Relaxed structures: Ga5AlP4As2

The amount of Pb in Ga5AlP4As2 was varied, by putting it in place of one Ga atom (site 3 of 5) in cells of 48, 24 and 12 atoms. In each cell the atoms and the lattice relaxed.

Ga5AlP4As2 (Pm), relaxed in PBEsol:
{"group": "Pm", "cell": {"a": 6.752, "b": 3.902, "c": 9.55, "beta": 90.03}, "sites": [["Al", "1b", 0.494, 0.5, 0.9975], ["As", "1a", 0.3318, 0, 0.4164], ["As", "1a", 0.668, 0, 0.0842], ["Ga", "1a", 0.005, 0, 0.9963], ["Ga", "1a", 0.3323, 0, 0.671], ["Ga", "1a", 0.6741, 0, 0.3389], ["Ga", "1b", 0.1596, 0.5, 0.3281], ["Ga", "1b", 0.8351, 0.5, 0.6682], ["P", "1a", 0, 0, 0.7498], ["P", "1b", 0.1642, 0.5, 0.0802], ["P", "1b", 0.5005, 0.5, 0.7494], ["P", "1b", 0.8353, 0.5, 0.4201]]}

Ga5AlP4As2 (Pm), relaxed in r2SCAN+rVV10:
{"group": "Pm", "cell": {"a": 6.747, "b": 3.898, "c": 9.541, "beta": 90.02}, "sites": [["Al", "1b", 0.4944, 0.5, 0.9976], ["As", "1a", 0.3319, 0, 0.4164], ["As", "1a", 0.6678, 0, 0.0841], ["Ga", "1a", 0.0048, 0, 0.9965], ["Ga", "1a", 0.3324, 0, 0.6708], ["Ga", "1a", 0.6738, 0, 0.3386], ["Ga", "1b", 0.1598, 0.5, 0.3283], ["Ga", "1b", 0.8349, 0.5, 0.6681], ["P", "1a", 0, 0, 0.7498], ["P", "1b", 0.1646, 0.5, 0.0803], ["P", "1b", 0.5004, 0.5, 0.7496], ["P", "1b", 0.8351, 0.5, 0.4199]]}

Ga5AlP4As2 (Pm), relaxed in HSE06:
{"group": "Pm", "cell": {"a": 6.781, "b": 3.918, "c": 9.589, "beta": 90.01}, "sites": [["Al", "1b", 0.4941, 0.5, 0.9975], ["As", "1a", 0.332, 0, 0.4166], ["As", "1a", 0.6675, 0, 0.0836], ["Ga", "1a", 0.005, 0, 0.9964], ["Ga", "1a", 0.3325, 0, 0.6713], ["Ga", "1a", 0.6737, 0, 0.3383], ["Ga", "1b", 0.16, 0.5, 0.3285], ["Ga", "1b", 0.8348, 0.5, 0.6682], ["P", "1a", 0, 0, 0.7497], ["P", "1b", 0.165, 0.5, 0.0801], ["P", "1b", 0.5003, 0.5, 0.7501], ["P", "1b", 0.835, 0.5, 0.4197]]}

Pb substituting for Ga (site 3 of 5) in Ga5AlP4As2 (Pm), 5% Pb, relaxed in r2SCAN:
48
Lattice="-6.8092 7.8759 0.0023 -6.8092 -7.8759 0.0023 -6.8124 0 9.6187" pbc="T T T"
Ga -6.775 -3.957 0.016
Al -10.248 -1.967 0.028
Ga -6.788 0 0.042
Al -10.248 1.967 0.028
Ga -6.775 3.957 0.016
Al -3.473 -2.008 0.069
Ga -13.559 0 0.055
Al -3.473 2.008 0.069
P -10.227 -5.887 2.439
P -6.797 -3.967 2.375
P -10.205 -1.967 2.412
P -13.618 0 2.408
P -6.812 0 2.414
P -10.205 1.967 2.412
P -6.797 3.967 2.375
P -10.227 5.887 2.439
Ga -7.91 -2.007 3.143
Ga -11.367 0 3.143
Ga -7.91 2.007 3.143
Ga -7.939 -5.908 3.191
Ga -11.36 -3.921 3.184
Ga -4.547 0 3.163
Ga -11.36 3.921 3.184
Ga -7.939 5.908 3.191
P -7.788 -2.201 5.496
P -7.788 2.201 5.496
As -11.342 -3.898 5.625
P -14.775 -1.955 5.581
As -11.59 0 5.567
As -4.554 0 5.606
P -14.775 1.955 5.581
As -11.342 3.898 5.625
Ga -9.033 -3.982 6.364
Ga -15.848 0 6.362
Pb -9.009 0 6.355
Ga -9.033 3.982 6.364
Ga -12.462 -5.878 6.455
Ga -12.596 -1.998 6.481
Ga -12.596 1.998 6.481
Ga -12.462 5.878 6.455
P -12.491 -5.915 8.834
As -15.889 -3.94 8.815
As -15.89 0 8.815
As -15.889 3.94 8.815
P -12.491 5.915 8.834
P -12.514 -1.97 8.857
P -12.514 1.97 8.857
As -9.102 0 9.065

Pb substituting for Ga (site 3 of 5) in Ga5AlP4As2 (Pm), 5% Pb, relaxed in PBEsol:
48
Lattice="-6.7964 7.8572 0.0007 -6.7964 -7.8572 0.0007 -6.7974 0 9.5993" pbc="T T T"
Ga -6.76 -3.946 0.018
Al -10.23 -1.962 0.027
Ga -6.775 0 0.043
Al -10.23 1.962 0.027
Ga -6.76 3.946 0.018
Al -3.471 -2.009 0.067
Ga -13.525 0 0.054
Al -3.471 2.009 0.067
P -10.203 -5.874 2.433
P -6.785 -3.955 2.373
P -10.183 -1.964 2.409
P -13.591 0 2.402
P -6.797 0 2.407
P -10.183 1.964 2.409
P -6.785 3.955 2.373
P -10.203 5.874 2.433
Ga -7.895 -1.997 3.133
Ga -11.341 0 3.129
Ga -7.895 1.997 3.133
Ga -7.92 -5.893 3.18
Ga -11.339 -3.913 3.173
Ga -4.536 0 3.151
Ga -11.339 3.913 3.173
Ga -7.92 5.893 3.18
P -7.776 -2.179 5.487
P -7.776 2.179 5.487
As -11.325 -3.892 5.612
P -14.743 -1.954 5.562
As -11.571 0 5.552
As -4.541 0 5.591
P -14.743 1.954 5.562
As -11.325 3.892 5.612
Ga -9.016 -3.969 6.346
Ga -15.812 0 6.341
Pb -9.002 0 6.349
Ga -9.016 3.969 6.346
Ga -12.438 -5.871 6.445
Ga -12.438 5.871 6.445
Ga -12.573 -1.998 6.47
Ga -12.573 1.998 6.47
P -12.467 -5.9 8.816
As -15.853 -3.929 8.791
P -12.492 -1.965 8.839
As -15.856 0 8.791
P -12.492 1.965 8.839
As -15.853 3.929 8.791
P -12.467 5.9 8.816
As -9.078 0 9.049

Pb substituting for Ga (site 3 of 5) in Ga5AlP4As2 (Pm), 5% Pb, relaxed in r2SCAN+rVV10:
48
Lattice="-6.7882 7.8528 0.0017 -6.7882 -7.8528 0.0017 -6.7906 0 9.5892" pbc="T T T"
Ga -6.754 -3.945 0.015
Al -10.217 -1.961 0.027
Ga -6.768 0 0.042
Al -10.217 1.961 0.027
Ga -6.754 3.945 0.015
Al -3.463 -2.003 0.068
Ga -13.517 0 0.054
Al -3.463 2.003 0.068
P -10.196 -5.869 2.433
P -6.776 -3.955 2.368
P -10.173 -1.961 2.406
P -13.576 0 2.401
P -6.791 0 2.407
P -10.173 1.961 2.406
P -6.776 3.955 2.368
P -10.196 5.869 2.433
Ga -7.885 -2.001 3.131
Ga -11.331 0 3.134
Ga -7.885 2.001 3.131
Ga -7.914 -5.89 3.181
Ga -11.326 -3.909 3.175
Ga -4.533 0 3.153
Ga -11.326 3.909 3.175
Ga -7.914 5.89 3.181
P -7.763 -2.195 5.478
As -11.554 0 5.549
P -7.763 2.195 5.478
As -11.307 -3.885 5.608
P -14.729 -1.95 5.562
As -4.539 0 5.588
P -14.729 1.95 5.562
As -11.307 3.885 5.608
Ga -9.005 -3.969 6.343
Ga -15.798 0 6.34
Pb -8.979 0 6.334
Ga -9.005 3.969 6.343
Ga -12.422 -5.862 6.435
Ga -12.422 5.862 6.435
Ga -12.557 -1.992 6.462
Ga -12.557 1.992 6.462
P -12.453 -5.897 8.805
As -15.838 -3.928 8.786
P -12.476 -1.964 8.83
As -15.84 0 8.785
P -12.476 1.964 8.83
As -15.838 3.928 8.786
P -12.453 5.897 8.805
As -9.072 0 9.036

Pb substituting for Ga (site 3 of 5) in Ga5AlP4As2 (Pm), 5% Pb, relaxed in HSE06:
48
Lattice="-6.8189 7.8872 0.0059 -6.8189 -7.8872 0.0059 -6.8273 0 9.6513" pbc="T T T"
Ga -6.781 -3.962 0.02
Al -10.265 -1.972 0.031
Ga -6.793 0 0.048
Al -10.265 1.972 0.031
Ga -6.781 3.962 0.02
Al -3.48 -2.012 0.081
Ga -13.573 0 0.068
Al -3.48 2.012 0.081
P -6.809 -3.974 2.385
P -10.223 -1.971 2.416
P -13.64 0 2.426
P -6.823 0 2.421
P -10.223 1.971 2.416
P -6.809 3.974 2.385
P -10.247 -5.892 2.454
P -10.247 5.892 2.454
Ga -7.954 -5.916 3.204
Ga -11.38 -3.923 3.199
Ga -7.926 -2.009 3.153
Ga -11.381 0 3.153
Ga -4.555 0 3.171
Ga -7.926 2.009 3.153
Ga -11.38 3.923 3.199
Ga -7.954 5.916 3.204
P -7.811 -2.191 5.51
P -7.811 2.191 5.51
As -11.36 -3.898 5.646
P -14.802 -1.957 5.606
As -11.593 0 5.578
As -4.56 0 5.622
P -14.802 1.957 5.606
As -11.36 3.898 5.646
Ga -9.047 -3.98 6.387
Ga -15.875 0 6.394
Pb -9.025 0 6.412
Ga -9.047 3.98 6.387
Ga -12.487 -5.884 6.474
Ga -12.613 -1.993 6.505
Ga -12.613 1.993 6.505
Ga -12.487 5.884 6.474
As -15.916 -3.948 8.849
As -15.916 3.948 8.849
P -12.513 -5.922 8.864
P -12.532 -1.972 8.892
As -15.918 0 8.852
P -12.532 1.972 8.892
P -12.513 5.922 8.864
As -9.117 0 9.127

Pb substituting for Ga (site 3 of 5) in Ga5AlP4As2 (Pm), 10% Pb, relaxed in r2SCAN:
24
Lattice="-6.8126 3.9673 0.0272 6.8126 3.9673 -0.0272 0.0382 3.9673 -9.6989" pbc="T T T"
Ga 0.038 7.935 -9.673
Al 3.346 5.914 -9.635
Al -3.466 5.988 -9.608
Ga -6.715 7.935 -9.636
P 0.08 3.967 -7.327
P 3.412 5.938 -7.259
P 0.007 7.935 -7.288
P -3.4 5.964 -7.232
Ga -1.09 5.907 -6.554
Ga -1.09 9.962 -6.554
Ga -4.514 7.935 -6.453
Ga 2.274 7.935 -6.528
P -1.007 5.697 -4.193
P 5.806 6.205 -4.22
As 2.271 3.967 -4.057
As 2.211 7.935 -4.063
Ga -2.282 3.967 -3.278
Ga 1.124 2.028 -3.2
Ga 1.124 5.906 -3.2
Pb -1.994 7.935 -3.197
P 1.087 1.992 -0.806
As -2.308 3.967 -0.811
P 1.087 5.943 -0.806
As 4.497 3.967 -0.506

Pb substituting for Ga (site 3 of 5) in Ga5AlP4As2 (Pm), 10% Pb, relaxed in PBEsol:
24
Lattice="-6.8463 3.9429 0.014 6.8463 3.9429 -0.014 0.0199 3.9429 -9.6535" pbc="T T T"
Al 3.373 5.866 -9.584
Al -3.473 5.963 -9.57
Ga -6.739 7.886 -9.603
Ga 0.053 7.886 -9.631
P 0.042 3.943 -7.283
P 0.025 7.886 -7.255
P -3.409 5.93 -7.197
P 3.437 5.899 -7.211
Ga -1.1 5.897 -6.516
Ga -4.568 7.886 -6.48
Ga 2.293 7.886 -6.506
Ga -1.1 9.874 -6.516
P 5.823 6.061 -4.16
As 2.062 3.943 -4.083
P -1.023 5.768 -4.146
As 2.292 7.886 -4.042
Ga -2.222 3.943 -3.28
Ga 1.101 1.939 -3.155
Ga 1.101 5.947 -3.155
Pb -2.257 7.886 -3.221
P 1.129 1.975 -0.781
As -2.271 3.943 -0.819
P 1.129 5.911 -0.781
As 4.561 3.943 -0.521

Pb substituting for Ga (site 3 of 5) in Ga5AlP4As2 (Pm), 10% Pb, relaxed in r2SCAN+rVV10:
24
Lattice="-6.7863 3.9545 0.0293 6.7863 3.9545 -0.0293 0.0412 3.9545 -9.6662" pbc="T T T"
Al 3.33 5.894 -9.605
Al -3.456 5.97 -9.576
Ga -6.689 7.909 -9.602
Ga 0.036 7.909 -9.641
P 0.085 3.954 -7.301
P 0.006 7.909 -7.263
P -3.387 5.945 -7.205
P 3.399 5.919 -7.234
Ga -1.085 5.887 -6.535
Ga 2.265 7.909 -6.509
Ga -1.085 9.931 -6.535
Ga -4.491 7.909 -6.421
P -0.999 5.666 -4.182
P 5.788 6.198 -4.212
As 2.192 7.909 -4.052
As 2.29 3.954 -4.033
Ga -2.285 3.954 -3.264
Ga 1.125 2.029 -3.19
Ga 1.125 5.88 -3.19
Pb -1.951 7.909 -3.182
P 1.076 1.986 -0.806
As -2.304 3.954 -0.809
P 1.076 5.923 -0.806
As 4.475 3.954 -0.507

Pb substituting for Ga (site 3 of 5) in Ga5AlP4As2 (Pm), 10% Pb, relaxed in HSE06:
24
Lattice="-6.8196 3.9738 0.0328 6.8196 3.9738 -0.0328 0.0462 3.9738 -9.7209" pbc="T T T"
Al 3.36 5.925 -9.658
Ga -6.723 7.948 -9.662
Ga 0.052 7.948 -9.693
Al -3.46 5.997 -9.625
P 0.083 3.974 -7.351
P 3.424 5.948 -7.28
P 0.015 7.948 -7.302
P -3.395 5.974 -7.248
Ga -1.081 5.914 -6.563
Ga -1.081 9.981 -6.563
Ga -4.515 7.948 -6.467
Ga 2.287 7.948 -6.544
P -1 5.71 -4.195
P 5.819 6.211 -4.227
As 2.251 3.974 -4.069
As 2.226 7.948 -4.071
Ga -2.27 3.974 -3.276
Ga 1.128 2.024 -3.202
Ga 1.128 5.924 -3.202
Pb -2.018 7.948 -3.223
P 1.093 1.993 -0.805
As -2.308 3.974 -0.804
P 1.093 5.954 -0.805
As 4.491 3.974 -0.536

Pb substituting for Ga (site 3 of 5) in Ga5AlP4As2 (Pm), 20% Pb, relaxed in r2SCAN:
12
Lattice="0 -3.9833 0 -6.865 0 0.1012 0.1427 0 -9.9438" pbc="T T T"
Ga -6.696 0 -9.823
Al -3.456 -1.992 -9.713
P -6.708 0 -7.461
P -3.357 -1.992 -7.333
Ga -0.985 -1.992 -6.81
Ga -4.485 0 -6.577
P -0.857 -1.992 -4.449
As -4.638 0 -4.123
Ga -5.678 -1.992 -3.196
Pb -2.093 0 -3.236
P -5.794 -1.992 -0.771
As -2.381 0 -0.434

Pb substituting for Ga (site 3 of 5) in Ga5AlP4As2 (Pm), 20% Pb, relaxed in PBEsol:
12
Lattice="0 -3.9751 0 -6.8343 0 0.1047 0.1476 0 -9.9121" pbc="T T T"
Ga -6.659 0 -9.787
Al -3.45 -1.988 -9.68
P -6.674 0 -7.431
P -3.339 -1.988 -7.307
Ga -0.978 -1.988 -6.796
Ga -4.457 0 -6.553
P -0.847 -1.988 -4.438
As -4.608 0 -4.104
Ga -5.643 -1.988 -3.173
Pb -2.067 0 -3.222
P -5.782 -1.988 -0.767
As -2.376 0 -0.439

Pb substituting for Ga (site 3 of 5) in Ga5AlP4As2 (Pm), 20% Pb, relaxed in r2SCAN+rVV10:
12
Lattice="0 -3.9665 0 -6.8333 0 0.1148 0.1622 0 -9.9154" pbc="T T T"
Ga -6.659 0 -9.783
Al -3.443 -1.983 -9.677
P -6.661 0 -7.428
P -3.332 -1.983 -7.304
Ga -0.97 -1.983 -6.799
Ga -4.447 0 -6.54
P -0.833 -1.983 -4.447
As -4.582 0 -4.093
Ga -5.63 -1.983 -3.177
Pb -2.045 0 -3.211
P -5.787 -1.983 -0.766
As -2.39 0 -0.424

Pb substituting for Ga (site 3 of 5) in Ga5AlP4As2 (Pm), 20% Pb, relaxed in HSE06:
12
Lattice="0 -3.9849 0 -6.8971 0 0.078 0.1099 0 -9.9417" pbc="T T T"
Ga -6.75 0 -9.84
Al -3.478 -1.992 -9.728
P -6.77 0 -7.475
P -3.391 -1.992 -7.346
Ga -1.013 -1.992 -6.795
Ga -4.537 0 -6.607
P -0.877 -1.992 -4.422
As -4.703 0 -4.148
Pb -2.158 0 -3.269
Ga -5.724 -1.992 -3.199
P -5.796 -1.992 -0.774
As -2.368 0 -0.472
